Relaxed structures: SbI3Cl8

A uniaxial stress strained SbI3Cl8 along [100]. Positive strain is tensile. The atoms and the rest of the lattice relaxed, so that the only stress is the imposed one.

SbI3Cl8 (P-1), relaxed in PBE+D3 (VASP):
{"group": "P-1", "cell": {"a": 7.228, "b": 7.235, "c": 7.77, "alpha": 96.21, "beta": 90.41, "gamma": 99.09}, "sites": [["Cl", "2i", 0.226, 0.1686, 0.4785], ["Cl", "2i", 0.2426, 0.4973, 0.9165], ["Cl", "2i", 0.2895, 0.7251, 0.5617], ["Cl", "2i", 0.47, 0.8912, 0.1999], ["I", "1a", 0, 0, 0], ["I", "2i", 0.2353, 0.3369, 0.1689], ["Sb", "1f", 0.5, 0, 0.5]]}

SbI3Cl8 (P-1), relaxed in r2SCAN+D3(BJ)-ATM (our DFT code):
{"group": "P-1", "cell": {"a": 7.093, "b": 7.121, "c": 7.741, "alpha": 89.29, "beta": 83.3, "gamma": 81.59}, "sites": [["Cl", "2i", 0.1129, 0.4683, 0.2017], ["Cl", "2i", 0.1678, 0.7774, 0.5157], ["Cl", "2i", 0.2772, 0.2939, 0.5673], ["Cl", "2i", 0.4997, 0.7558, 0.0822], ["I", "1a", 0, 0, 0], ["I", "2i", 0.3405, 0.7652, 0.8297], ["Sb", "1g", 0, 0.5, 0.5]]}

SbI3Cl8 (P-1), -0.5% uniaxial strain along [100], relaxed in PBE+D3(BJ) (our DFT code):
{"group": "P-1", "cell": {"a": 7.071, "b": 7.131, "c": 7.703, "alpha": 83.43, "beta": 89.44, "gamma": 81.46}, "sites": [["Cl", "2i", 0.2199, 0.8272, 0.485], ["Cl", "2i", 0.245, 0.4997, 0.9158], ["Cl", "2i", 0.2871, 0.2775, 0.5658], ["Cl", "2i", 0.4666, 0.1106, 0.1977], ["I", "1a", 0, 0, 0], ["I", "2i", 0.2344, 0.6596, 0.1722], ["Sb", "1f", 0.5, 0, 0.5]]}

SbI3Cl8 (P-1), +0.5% uniaxial strain along [100], relaxed in PBE+D3(BJ) (our DFT code):
{"group": "P-1", "cell": {"a": 7.116, "b": 7.142, "c": 7.696, "alpha": 89.55, "beta": 83.49, "gamma": 81.41}, "sites": [["Cl", "2i", 0.1102, 0.4678, 0.1973], ["Cl", "2i", 0.1714, 0.7785, 0.5156], ["Cl", "2i", 0.2789, 0.2898, 0.5649], ["Cl", "2i", 0.4987, 0.2447, 0.9152], ["I", "1a", 0, 0, 0], ["I", "2i", 0.3404, 0.7653, 0.8285], ["Sb", "1g", 0, 0.5, 0.5]]}

SbI3Cl8 (P-1), +1% uniaxial strain along [100], relaxed in PBE+D3(BJ) (our DFT code):
{"group": "P-1", "cell": {"a": 7.109, "b": 7.178, "c": 7.692, "alpha": 89.61, "beta": 83.51, "gamma": 81.39}, "sites": [["Cl", "2i", 0.11, 0.4684, 0.1971], ["Cl", "2i", 0.1707, 0.7777, 0.516], ["Cl", "2i", 0.2796, 0.2912, 0.5645], ["Cl", "2i", 0.4983, 0.2446, 0.9149], ["I", "1a", 0, 0, 0], ["I", "2i", 0.3403, 0.7651, 0.8288], ["Sb", "1g", 0, 0.5, 0.5]]}

SbI3Cl8 (P-1), +1% uniaxial strain along [100], relaxed in PBE+D3 (VASP):
{"group": "P-1", "cell": {"a": 7.217, "b": 7.298, "c": 7.764, "alpha": 90.53, "beta": 96.13, "gamma": 99.07}, "sites": [["Cl", "2i", 0.1084, 0.5288, 0.8005], ["Cl", "2i", 0.1668, 0.2271, 0.4779], ["Cl", "2i", 0.2768, 0.7069, 0.4391], ["Cl", "2i", 0.4984, 0.2424, 0.9161], ["I", "1a", 0, 0, 0], ["I", "2i", 0.3367, 0.2355, 0.1682], ["Sb", "1g", 0, 0.5, 0.5]]}

SbI3Cl8 (P-1), +1% uniaxial strain along [100], relaxed in r2SCAN+D3(BJ)-ATM (our DFT code):
{"group": "P-1", "cell": {"a": 7.074, "b": 7.195, "c": 7.735, "alpha": 89.41, "beta": 83.37, "gamma": 81.57}, "sites": [["Cl", "2i", 0.1123, 0.4699, 0.2012], ["Cl", "2i", 0.1659, 0.7761, 0.5165], ["Cl", "2i", 0.2794, 0.2974, 0.5661], ["Cl", "2i", 0.4992, 0.2439, 0.9171], ["I", "1a", 0, 0, 0], ["I", "2i", 0.3405, 0.7649, 0.8305], ["Sb", "1g", 0, 0.5, 0.5]]}

SbI3Cl8 (P-1), +1% uniaxial strain along [100], other dimensions held, relaxed in PBE+D3(BJ) (our DFT code):
{"group": "P-1", "cell": {"a": 7.124, "b": 7.178, "c": 7.701, "alpha": 89.51, "beta": 83.48, "gamma": 81.36}, "sites": [["Cl", "2i", 0.1103, 0.4685, 0.1974], ["Cl", "2i", 0.1705, 0.7775, 0.5161], ["Cl", "2i", 0.279, 0.2911, 0.5648], ["Cl", "2i", 0.4987, 0.2446, 0.9156], ["I", "1a", 0, 0, 0], ["I", "2i", 0.3397, 0.7652, 0.8288], ["Sb", "1g", 0, 0.5, 0.5]]}
